Relaxed structures: InAlN2

One point defect at a time was put into InAlN2: Al vacancy; O interstitial. The perfect cell has 36 atoms. Its lattice was held, and the atoms relaxed.

A neutral Al vacancy in InAlN2 (P3m1), 36-atom cell, spin-polarized, relaxed in PBEsol (Quantum ESPRESSO):
{"group": "R3m", "cell": {"a": 9.912, "c": 16.326}, "sites": [["Al", "3a", 0, 0, 0.2209], ["Al", "3a", 0, 0, 0.5562], ["Al", "18c", 0.0043, 0.3341, 0.2207], ["In", "9b", 0.1056, 0.5528, 0.3887], ["In", "9b", 0.1107, 0.2214, 0.3865], ["In", "9b", 0.1109, 0.2218, 0.0521], ["N", "3a", 0, 0, 0.1052], ["N", "3a", 0, 0, 0.4409], ["N", "3a", 0, 0, 0.759], ["N", "9b", 0.0661, 0.533, 0.5927], ["N", "9b", 0.1106, 0.5553, 0.2545], ["N", "9b", 0.1107, 0.2213, 0.2543], ["N", "18c", 0.0027, 0.3349, 0.1067]]}

A neutral O interstitial in InAlN2 (P3m1), 36-atom cell, relaxed in PBEsol (Quantum ESPRESSO):
37
Lattice="5.4421 5.7228 0 -5.4421 2.8614 -4.9561 -5.4421 2.8614 4.9561" pbc="T T T"
N -3.553 3.849 -3.264
Al -5.426 3.858 -3.275
N -0.524 5.742 -3.317
In -2.694 5.754 -3.276
Al -0.003 6.703 -1.654
N 1.874 6.677 -1.664
N -0.539 8.607 -1.723
In -2.707 2.861 -1.62
Al -5.437 6.7 -1.631
N -3.564 6.702 -1.624
In -2.693 8.603 -1.646
N -0.549 3.011 -1.537
Al -5.478 3.823 -0.049
N -3.613 3.794 0.024
N 1.891 3.865 0.041
In -2.733 5.698 0.011
N -0.559 5.722 -0.019
N -5.986 5.754 -0.026
In 2.744 5.776 0.009
N 4.91 5.781 0.035
Al -5.446 9.586 -0.013
N -3.595 9.587 -0.036
Al 0.013 3.89 0.052
In -8.125 5.734 0.059
N -0.797 8.219 1.167
Al 0.017 6.568 1.62
In -2.908 8.524 1.601
In -2.746 2.904 1.704
N -0.551 2.904 1.676
N -3.631 6.585 1.673
Al -5.477 6.656 1.674
N 1.869 6.702 1.67
O -6.031 3.78 1.949
N -0.531 5.747 3.31
In -2.684 5.775 3.341
N -3.528 3.866 3.394
Al -5.353 4.056 3.57
